Crystal record: La2Sn2Ge (Cmcm)

La2Sn2Ge was derived from La2Al2Ge (Cmcm) by replacing Al by Sn.

How was it computed?
VASP relaxed the cell in r2SCAN, with PBE PAW potentials (Ge_d, Sn_d, La), a 500 eV cutoff, Gaussian smearing of 0.1 eV. A copy was also relaxed with PBEsol (VASP) and the machine-learned potential MACE-MPA-0.

Computing times, on virtual CPUs of a shared Intel Xeon server
Method | k-points | One run
r2SCAN (VASP) | 8×7×8 | 6.1 min on 16 CPUs
PBEsol (VASP) | 8×7×8 | 3.3 min on 16 CPUs
MS1 (VASP) | 8×7×8 | 7.8 min on 12 CPUs
LAK (VASP) | 8×7×8 | 44 min on 6 CPUs
MACE-MPA-0 | n/a | under 1 s on 1 CPU
One run is the wall time to compute the 10-atom cell from scratch, at fixed geometry with those k-points, plus any analysis of its bands, orbitals and charges, which differs between methods.

The density of states is a broadened average over interpolated bands, and can be 20% or more from the value at the Fermi level itself.

Where are the atoms?
The crystal is orthorhombic (Cmcm). Its primitive cell in fractional coordinates:
a, b, c = 4.253, 4.607, 15.171 Å; α, β, γ = 90°, 81.94°, 90°
Sn 0.3726 0.75 0.2547
Sn 0.6274 0.25 0.7453
Sn 0.4712 0.75 0.0576
Sn 0.5288 0.25 0.9424
Ge 0.8105 0.75 0.3789
Ge 0.1895 0.25 0.6211
La 0.0758 0.75 0.8483
La 0.9242 0.25 0.1517
La 0.7055 0.75 0.589
La 0.2945 0.25 0.411

What does the calculation predict?
Property | r2SCAN | PBEsol | MACE-MPA-0
Formation energy (eV/atom) | −0.744 | −0.699 | −0.680
Volume per atom (Å³) | 29.44 | 28.22 | 29.27
Density of states at E_F (states/eV per atom) | 0.65 | 0.73 | n/a

It has no band gap in r2SCAN.

What is known of its stability?
At 0 K, MACE-MPA-0 finds a vibration that is very soft or unstable.